Relaxed structures: La3Pt4Ge4

One point defect at a time was put into La3Pt4Ge4: Ge interstitial; La interstitial; Pt interstitial. The perfect cell has 33 atoms. Its lattice was held, and the atoms relaxed.

La3Pt4Ge4 (Immm), relaxed in r2SCAN:
{"group": "Immm", "cell": {"a": 4.316, "b": 4.367, "c": 24.988}, "sites": [["Ge", "4i", 0, 0, 0.4496], ["Ge", "4j", 0, 0.5, 0.3036], ["La", "2a", 0, 0, 0], ["La", "4j", 0, 0.5, 0.1473], ["Pt", "4i", 0, 0, 0.2468], ["Pt", "4j", 0, 0.5, 0.4027]]}

La3Pt4Ge4 (Immm), relaxed in PBEsol:
{"group": "Immm", "cell": {"a": 4.177, "b": 4.33, "c": 25.19}, "sites": [["Ge", "4i", 0, 0, 0.4505], ["Ge", "4j", 0, 0.5, 0.3053], ["La", "2a", 0, 0, 0], ["La", "4j", 0, 0.5, 0.1468], ["Pt", "4i", 0, 0, 0.2485], ["Pt", "4j", 0, 0.5, 0.4035]]}

A neutral Ge interstitial in La3Pt4Ge4 (Immm), 33-atom cell, relaxed in r2SCAN:
34
Lattice="4.3164 4.367 0 8.6328 -4.367 0 -2.1582 -2.1835 -12.494" pbc="T T T"
Ge 4.342 -4.445 -11.166
Ge 4.209 0.059 -11.166
Ge 7.384 -4.343 -11.148
Ge 1.167 -0.043 -11.148
Pt 8.555 -2.33 -10.124
Pt 4.276 -2.193 -10.065
Pt -0.004 -2.056 -10.124
La 6.434 -0.009 -8.824
La 6.273 -4.436 -8.525
La 2.279 0.05 -8.525
Ge 8.505 -2.288 -7.615
Ge 4.276 -2.193 -7.561
Ge 4.363 2.269 -7.615
Pt 2.195 -2.337 -6.276
Pt 6.356 -2.049 -6.276
Pt 8.592 -4.377 -6.162
Pt 10.75 -2.193 -6.213
Pt 8.615 -0.158 -6.131
Pt 4.253 0.139 -6.131
Ge 6.445 -4.28 -4.895
Ge 2.106 -0.106 -4.895
Ge 6.434 -0.009 -4.823
La 4.276 -2.193 -3.689
La 8.636 -2.187 -3.681
La 4.232 2.168 -3.681
Pt 10.732 -0.073 -2.425
Pt 6.434 -0.009 -2.388
Pt 2.136 0.054 -2.425
Ge 6.442 -2.221 -1.258
Ge 6.426 2.202 -1.258
Ge 10.75 -2.193 -1.113
La 8.592 -4.377 -0.212
La 4.355 -0.185 -0.083
La 8.513 0.166 -0.083

A neutral Ge interstitial in La3Pt4Ge4 (Immm), 33-atom cell, relaxed in PBEsol:
34
Lattice="4.1769 4.3298 0 8.3538 -4.3298 0 -2.0884 -2.1649 -12.5951" pbc="T T T"
Ge 4.241 -4.411 -11.266
Ge 4.035 0.062 -11.266
Ge 7.089 -4.327 -11.249
Ge 1.186 -0.022 -11.249
Pt 8.268 -2.321 -10.225
Pt 4.138 -2.174 -10.158
Pt 0.008 -2.028 -10.225
La 6.226 -0.009 -8.903
La 6.095 -4.387 -8.604
La 2.181 0.039 -8.604
Ge 8.257 -2.253 -7.713
Ge 4.138 -2.174 -7.658
Ge 4.195 2.234 -7.713
Pt 2.094 -2.259 -6.287
Pt 10.403 -2.174 -6.26
Pt 6.181 -2.09 -6.287
Pt 8.314 -4.339 -6.215
Pt 8.312 -0.09 -6.229
Pt 4.14 0.071 -6.229
Ge 6.227 -4.286 -4.888
Ge 2.048 -0.063 -4.888
Ge 6.226 -0.009 -4.837
La 4.138 -2.174 -3.687
La 8.348 -2.167 -3.702
La 4.104 2.148 -3.702
Pt 10.365 -0.069 -2.422
Pt 2.088 0.05 -2.422
Pt 6.226 -0.009 -2.405
Ge 6.254 -2.192 -1.252
Ge 6.198 2.174 -1.252
Ge 10.403 -2.174 -1.096
La 8.314 -4.339 -0.247
La 4.206 -0.194 -0.081
La 8.246 0.175 -0.081

A neutral La interstitial in La3Pt4Ge4 (Immm), 33-atom cell, relaxed in r2SCAN:
34
Lattice="4.3164 4.367 0 8.6328 -4.367 0 -2.1582 -2.1835 -12.494" pbc="T T T"
La 10.759 -2.193 -12.471
Ge 4.387 0.003 -11.262
Ge 4.254 -4.373 -11.247
Ge -0.016 -0.017 -11.242
Pt 3.122 -2.092 -10.549
Pt 0.148 -2.207 -10.087
Pt 8.646 -2.208 -10.11
La 5.765 -2.225 -9.763
La 6.637 -4.84 -8.771
La 2.21 0.066 -8.728
La 6.67 0.309 -8.491
Ge 8.628 -2.221 -7.614
Ge 4.414 2.224 -7.59
Ge 4.328 -1.824 -7.221
Pt 6.536 -2.464 -6.421
Pt 10.731 -2.152 -6.219
Pt 0.069 -0.029 -6.233
Pt 8.684 0.059 -6.197
Pt 2.142 -2.189 -6.102
Pt 4.23 0.352 -5.994
Ge 6.456 -0.158 -5.016
Ge 6.537 -4.408 -4.867
Ge 2.117 0.02 -4.823
La 4.287 -2.213 -3.735
La 8.592 -2.168 -3.731
La 4.278 2.244 -3.611
Pt 6.465 -0.051 -2.55
Pt 1.995 -0.003 -2.394
Pt 10.756 -0.018 -2.436
Ge 6.42 -2.216 -1.28
Ge 6.335 2.107 -1.293
Ge 10.656 -2.161 -1.243
La 4.119 -0.064 -0.415
La 8.565 -0.009 -0.28

A neutral La interstitial in La3Pt4Ge4 (Immm), 33-atom cell, relaxed in PBEsol:
34
Lattice="4.1769 4.3298 0 8.3538 -4.3298 0 -2.0884 -2.1649 -12.5951" pbc="T T T"
La 6.229 -6.397 -12.52
Ge 3.878 -4.346 -11.389
Ge 8.26 -4.281 -11.285
Ge 4.227 0.012 -11.346
Pt 3.076 -2.047 -10.466
La 5.791 -2.352 -10.175
Pt 0.145 -2.153 -10.142
Pt 8.565 -2.09 -10.119
La 2.084 0.082 -8.793
La 6.423 -4.685 -8.591
La 6.293 0.15 -8.641
Ge 4.156 -2.162 -7.678
Ge 8.359 -2.189 -7.623
Ge 4.256 2.091 -7.627
Pt 6.268 -2.199 -6.333
Pt 8.363 -0.013 -6.267
Pt 2.083 -2.08 -6.238
Pt 4.182 -0.072 -6.221
Pt 0.018 0.006 -6.213
Pt 2.161 2.062 -6.228
Ge 6.255 -4.366 -4.918
Ge 6.281 0.014 -4.945
Ge 2.097 -0.018 -4.801
La 4.169 -2.184 -3.749
La 8.332 -2.17 -3.734
La 4.146 2.161 -3.71
Pt 6.182 0.022 -2.516
Pt 10.465 0.021 -2.479
Pt 1.926 0.054 -2.378
Ge 6.224 -2.143 -1.295
Ge 6.043 2.173 -1.262
Ge 10.404 -2.087 -1.223
La 8.29 0.073 -0.472
La 3.977 -0.02 -0.307

A neutral Pt interstitial in La3Pt4Ge4 (Immm), 33-atom cell, relaxed in r2SCAN:
34
Lattice="4.3164 4.367 0 8.6328 -4.367 0 -2.1582 -2.1835 -12.494" pbc="T T T"
La 2.148 1.803 -12.487
La 2.167 -2.131 -12.412
Pt 6.482 -4.313 -12.073
Ge 4.328 0.051 -11.122
Ge 4.207 -4.26 -11.033
Ge 0.123 -0.002 -11.032
Pt 8.642 -2.13 -9.968
Pt 0.039 -2.175 -9.91
Pt 4.295 -2.089 -9.906
La 6.484 -4.315 -8.74
La 2.21 0.035 -8.663
La 6.441 0.064 -8.659
Ge 8.644 -2.134 -7.508
Ge 4.329 2.288 -7.453
Ge 4.319 -2.193 -7.448
Pt 2.162 -2.119 -6.21
Pt 6.467 -2.071 -6.211
Pt 2.189 2.176 -6.21
Pt 8.578 -4.23 -6.092
Pt 4.328 0.046 -6.059
Pt 8.707 -0.041 -6.091
Ge 6.484 -4.315 -4.799
Ge 2.121 0.017 -4.833
Ge 6.533 0.098 -4.839
La 4.378 -2.102 -3.634
La 8.641 -2.131 -3.584
La 4.275 2.208 -3.633
Pt 6.49 0.042 -2.378
Pt 2.162 0.063 -2.374
Pt 10.802 0.053 -2.321
Ge 6.482 2.236 -1.261
Ge 10.704 -2.174 -1.155
Ge 6.58 -2.087 -1.156
La 8.662 0.486 0.001

A neutral Pt interstitial in La3Pt4Ge4 (Immm), 33-atom cell, relaxed in PBEsol:
34
Lattice="4.1769 4.3298 0 8.3538 -4.3298 0 -2.0884 -2.1649 -12.5951" pbc="T T T"
La 2.098 -2.113 -12.55
Pt 6.274 -4.278 -11.986
Ge 4.186 0.052 -11.255
Ge 3.96 -4.219 -11.117
Ge 0.235 -0.008 -11.117
Pt 8.363 -2.113 -10.074
Pt 0.017 -2.168 -10.016
Pt 4.178 -2.058 -10.016
La 6.274 -4.278 -8.823
La 2.161 0.031 -8.741
La 6.211 0.072 -8.741
Ge 4.19 -2.149 -7.565
Ge 8.363 -2.113 -7.618
Ge 4.182 2.253 -7.565
Pt 8.332 -4.24 -6.185
Pt 2.098 -2.113 -6.224
Pt 6.28 -2.092 -6.223
Pt 10.445 -2.135 -6.223
Pt 8.394 0.013 -6.185
Pt 4.186 0.052 -6.15
Ge 6.274 -4.278 -4.805
Ge 2.068 0.021 -4.832
Ge 6.304 0.083 -4.832
La 4.235 -2.083 -3.643
La 8.363 -2.113 -3.632
La 4.137 2.186 -3.643
Pt 6.307 0.03 -2.378
Pt 2.064 0.073 -2.378
Pt 10.451 0.051 -2.326
Ge 6.275 2.217 -1.263
Ge 10.311 -2.154 -1.126
Ge 6.415 -2.073 -1.126
La 8.386 0.448 -0.043
La 4.163 3.985 -0.043
